Relaxed structures: InGaO3

In InGaO3, every Ga atom was replaced by Al or Sc. Each began in the structure of InGaO3, and the atoms and the lattice relaxed within its symmetry.

InScO3 (P63/mmc), held on the lattice of InGaO3, relaxed in PBE (VASP):
{"group": "P6_3/mmc", "cell": {"a": 3.369, "c": 12.22}, "sites": [["In", "2a", 0, 0, 0], ["O", "2b", 0, 0, 0.25], ["O", "4f", "1/3", "2/3", 0.0817], ["Sc", "2c", "1/3", "2/3", 0.25]]}
